Crystal record: LaY5As3P3 (Cm)

This crystal was derived from LaY5As6 (C2/m) by replacing 50% of the As by P in an ordered pattern.

r2SCAN: meta-GGA DFT (VASP), gave the structure
PBEsol: plane-wave DFT (Quantum ESPRESSO), relaxed for itself
PET-MAD-S 1.6: machine-learned potential, relaxed for itself

Computing times, on virtual CPUs of a shared Intel Xeon server
Method | k-points | One run
r2SCAN (VASP) | 6×6×5 | not given
r2SCAN (GPAW) | 6×6×5 | 12 min on 8 CPUs
PBEsol (Quantum ESPRESSO) | 6×6×5 | not given
MS2 (VASP) | 6×6×5 | not given
HSE06 (VASP) | 6×6×6 | not given
PET-MAD-S 1.6 | n/a | under 1 s on 1 CPU
One run is the wall time to compute the 12-atom cell from scratch, at fixed geometry with those k-points, plus any analysis of its bands, orbitals and charges, which differs between methods. HSE06 (VASP) takes its exact exchange from every second k-point along each axis.

The formation energy's elemental references include orthorhombic P. The density of states is a broadened average over interpolated bands, and can be 20% or more from the value at the Fermi level itself. The k-mesh alone can make changes of about 3% in the density of states, so its trend here is hardly resolved.

The crystal is monoclinic (Cm). Its primitive cell in extended XYZ format, in Å:
12
Lattice="-1.1893 3.3602 -6.1733 -1.1893 3.3602 6.1733 7.1259 0.0033 0" pbc="T T T"
As 4.708 1.726 0
As 1.206 1.717 2.092
As 1.206 1.717 -2.092
P 0.043 5.003 0
P 3.539 5.007 -2.112
P 3.539 5.007 2.112
Y 2.364 3.413 0
Y 5.914 3.381 -2.063
Y 5.914 3.381 2.063
Y 2.398 3.342 -4.129
Y 2.398 3.342 4.129
La 4.754 6.671 0

Property | Method and value
Formation energy (eV/atom) | r2SCAN gives −1.843, PBEsol gives −1.607, PET-MAD-S 1.6 gives −1.839
Volume per atom (Å³) | r2SCAN gives 24.64, PBEsol gives 23.65, PET-MAD-S 1.6 gives 24.57
Bulk modulus (GPa) | PET-MAD-S 1.6 gives 76
Density of states within 0.4 eV of E_F (states/eV per atom) | r2SCAN gives 0.09, PBEsol gives 0.14

It has no band gap in r2SCAN, and the states at the Fermi level are mainly Y d and As p. It has none in HSE06 either.

At 0 K, PET-MAD-S 1.6 finds no imaginary vibration at the zone centre. Its r2SCAN energy of mixing from LaY5As6 and LaY5P6 in the C2/m structure is +5 meV/atom.